Cr2Ru3Ga (P4/mmm)

This crystal was derived from Cr2Ru3Al (P4/mmm) by replacing Al by Ga.

Method
VASP relaxed the cell in PBEsol, with PBE PAW potentials (Cr_pv, Ga_d, Ru_pv), a 500 eV cutoff, Gaussian smearing of 0.1 eV. That geometry also served for r2SCAN (GPAW). A copy was also relaxed with the machine-learned potential SevenNet-0.

Computing times, on virtual CPUs of a shared Intel Xeon server
Method | k-points | One run
PBEsol (VASP) | 13×13×4 | not given
r2SCAN (GPAW) | 13×13×4 | 6.2 min on 8 CPUs
SevenNet-0 | n/a | under 1 s on 1 CPU
PBEsol+DMFT (w2dynamics) | 16×16×6 | not given
One run is the wall time to compute the 6-atom cell from scratch, at fixed geometry with those k-points, plus any analysis of its bands, orbitals and charges, which differs between methods. DMFT's k-points and times are for primitive cells, which can have fewer atoms, and one run covers its bands and all the iterations of its loop.

The anisotropy is the energy with the spins across an axis, as a mean over such directions, less that with them along it. Here that axis is the crystal's main axis of symmetry. It is the spin-orbit part alone, with no dipolar or shape energy, for a perfectly ordered crystal at 0 K, from the magnetic force theorem on a finer k-mesh than the one listed (in the first method, 22×22×7). In tests on 17 metals, PBEsol gave the measured sign for 16, but came within a factor of two for only 10. Bulk Cr2Ru3Ga was computed with parallel spins. At its relaxed geometry under PBEsol, the lower of two antiparallel starts ends within 15 meV per magnetic atom, so the true order is left open.

Structure
Tetragonal, P4/mmm (No. 123), with a = 2.920 Å, c = 9.068 Å
Ga 1b (0, 0, 1/2)
Cr 2g (0, 0, 0.169)
Ru 1c (1/2, 1/2, 0), 2h (1/2, 1/2, 0.328)

Properties
Property | Method and value
Formation energy (eV/atom) | PBEsol gives −0.022, SevenNet-0 gives −0.130
Spin moment per atom (μB) | PBEsol gives 0.51, r2SCAN gives 0.57
Volume per atom (Å³) | PBEsol gives 12.89, SevenNet-0 gives 13.25
Magnetocrystalline anisotropy (positive for an easy axis), in meV/atom | PBEsol gives 0.019

It has no band gap in PBEsol, and the states at the Fermi level are mainly Cr d and Ru d. Dynamical mean-field theory (PBEsol+DMFT in w2dynamics; U = 4.5 eV and J = 0.7 eV on Cr d; U = 4.7 eV and J = 0.62 eV on Ru d) describes the paramagnet at 600 K. Such results depend on U and J. The paramagnet is a metal whose quasiparticles are damped, so its mass enhancement is rough. It has a mass enhancement of 2.0 and unscreened d moments of up to 1.2 μB.

Stability
At 0 K, PBEsol finds no imaginary vibration at the zone centre.